Relaxed structures: MnGe2

Films of MnGe2 were cut with (100) or (101) faces. Each has the bulk's composition, and bare surfaces. The in-plane lattice was held at the bulk's, and all atoms relaxed.

MnGe2 (I4/mcm), spin-polarized, relaxed in r2SCAN+rVV10:
{"group": "I4/mcm", "cell": {"a": 5.961, "c": 4.984}, "sites": [["Ge", "8h", 0.1582, 0.3418, 0.5], ["Mn", "4a", 0, 0, 0.25]]}

The (100) surface of MnGe2 (I4/mcm), 11.7 Å film, spin-polarized, relaxed in r2SCAN:
24
Lattice="5.9909 0 0 0 5.0048 0 0 0 23.6144" pbc="T T F"
Ge 5.316 0 6.203
Ge 0.675 2.502 6.203
Mn 2.995 1.251 7.25
Mn 2.995 3.754 7.25
Ge 0.918 0 8.226
Ge 5.073 2.502 8.226
Ge 4.052 0 9.288
Ge 1.939 2.502 9.288
Mn 0 1.251 10.34
Mn 0 3.754 10.34
Ge 2.04 0 11.246
Ge 3.951 2.502 11.246
Ge 5.036 0 12.369
Ge 0.955 2.502 12.369
Mn 2.995 1.251 13.274
Mn 2.995 3.754 13.274
Ge 1.056 0 14.327
Ge 4.935 2.502 14.327
Ge 3.914 0 15.389
Ge 2.077 2.502 15.389
Mn 0 1.251 16.364
Mn 0 3.754 16.364
Ge 2.321 0 17.411
Ge 3.67 2.502 17.411

The (100) surface of MnGe2 (I4/mcm), 11.7 Å film, spin-polarized, relaxed in PBEsol:
24
Lattice="5.8534 0 0 0 4.9348 0 0 0 23.6144" pbc="T T F"
Ge 4.723 0 6.529
Ge 1.131 2.467 6.529
Mn 2.927 1.234 7.558
Mn 2.927 3.701 7.558
Ge 0.906 0 8.244
Ge 4.948 2.467 8.244
Ge 3.882 0 9.462
Ge 1.971 2.467 9.462
Mn 0 1.234 10.327
Mn 0 3.701 10.327
Ge 1.997 0 11.267
Ge 3.857 2.467 11.267
Ge 4.923 0 12.347
Ge 0.93 2.467 12.347
Mn 2.927 1.234 13.288
Mn 2.927 3.701 13.288
Ge 0.955 0 14.152
Ge 4.898 2.467 14.152
Ge 3.832 0 15.37
Ge 2.021 2.467 15.37
Mn 0 1.234 16.057
Mn 0 3.701 16.057
Ge 1.796 0 17.085
Ge 4.058 2.467 17.085

The (100) surface of MnGe2 (I4/mcm), 11.7 Å film, spin-polarized, relaxed in r2SCAN+rVV10:
24
Lattice="5.9614 0 0 0 4.9833 0 0 0 23.6144" pbc="T T F"
Ge 5.29 0 6.218
Ge 0.672 2.492 6.218
Mn 2.981 1.246 7.275
Mn 2.981 3.737 7.275
Ge 0.907 0 8.247
Ge 5.055 2.492 8.247
Ge 4.015 0 9.318
Ge 1.947 2.492 9.318
Mn 0 1.246 10.345
Mn 0 3.737 10.345
Ge 2.034 0 11.243
Ge 3.928 2.492 11.243
Ge 5.014 0 12.372
Ge 0.947 2.492 12.372
Mn 2.981 1.246 13.269
Mn 2.981 3.737 13.269
Ge 1.034 0 14.296
Ge 4.927 2.492 14.296
Ge 3.887 0 15.368
Ge 2.074 2.492 15.368
Mn 0 1.246 16.34
Mn 0 3.737 16.34
Ge 2.309 0 17.397
Ge 3.653 2.492 17.397

The (101) surface of MnGe2 (I4/mcm), 13.2 Å film, spin-polarized, relaxed in r2SCAN:
21
Lattice="4.9201 0.0098 0 -1.2821 4.7501 0 0 0 25.0246" pbc="T T F"
Ge -0.048 1.91 6.515
Mn -0.605 4.309 6.509
Ge 1.813 4.575 6.651
Ge 3.035 2.748 8.191
Mn 0.628 3.365 8.702
Ge 0.692 0.812 8.952
Ge 3.334 0.209 10.17
Mn 2.047 2.378 10.564
Ge -0.429 3.022 10.991
Ge 0.854 0.703 12.18
Mn 3.293 1.382 12.512
Ge 1.997 3.6 12.845
Ge -0.349 2.961 14.034
Mn 4.582 0.441 14.461
Ge 2.152 1.113 14.855
Ge 2.145 3.472 16.073
Mn -0.296 4.071 16.323
Ge -0.24 1.481 16.834
Ge 1.843 0.782 18.374
Ge 3.398 3.046 18.51
Mn 0.939 3.129 18.515

The (101) surface of MnGe2 (I4/mcm), 13.2 Å film, spin-polarized, relaxed in PBEsol:
21
Lattice="4.8186 0.0008 0 -1.2642 4.6499 0 0 0 25.0246" pbc="T T F"
Ge 0.305 1.965 6.609
Mn -0.594 4.219 6.882
Ge 3.036 0.052 7.035
Ge 2.981 2.566 8.294
Mn 0.612 3.249 8.799
Ge 0.63 0.74 9.115
Ge 3.225 0.137 10.24
Mn 1.945 2.264 10.603
Ge -0.485 2.95 10.988
Ge 0.791 0.628 12.18
Mn 3.193 1.307 12.512
Ge 1.905 3.461 12.845
Ge -0.339 2.837 14.037
Mn 4.444 0.353 14.421
Ge 2.057 1.031 14.784
Ge 2.055 3.334 15.91
Mn -0.338 3.975 16.226
Ge -0.355 1.432 16.73
Ge 2.024 0.826 17.99
Mn 0.914 3.066 18.142
Ge 3.323 3.342 18.415

The (101) surface of MnGe2 (I4/mcm), 13.2 Å film, spin-polarized, relaxed in r2SCAN+rVV10:
21
Lattice="4.8966 0.0091 0 -1.2766 4.7273 0 0 0 25.0246" pbc="T T F"
Ge 0.161 1.928 6.541
Mn -0.622 4.261 6.639
Ge 1.781 4.697 6.786
Ge 3.009 2.646 8.174
Mn 0.641 3.319 8.735
Ge 0.68 0.769 9.02
Ge 3.305 0.177 10.192
Mn 2.024 2.348 10.576
Ge -0.445 3.004 10.982
Ge 0.838 0.69 12.185
Mn 3.272 1.367 12.512
Ge 1.981 3.568 12.84
Ge -0.346 2.928 14.043
Mn 4.546 0.42 14.449
Ge 2.115 1.087 14.833
Ge 2.099 3.436 16.005
Mn -0.327 4.059 16.29
Ge -0.322 1.44 16.85
Ge 1.979 0.793 18.239
Mn 0.913 3.088 18.385
Ge 3.353 3.24 18.484
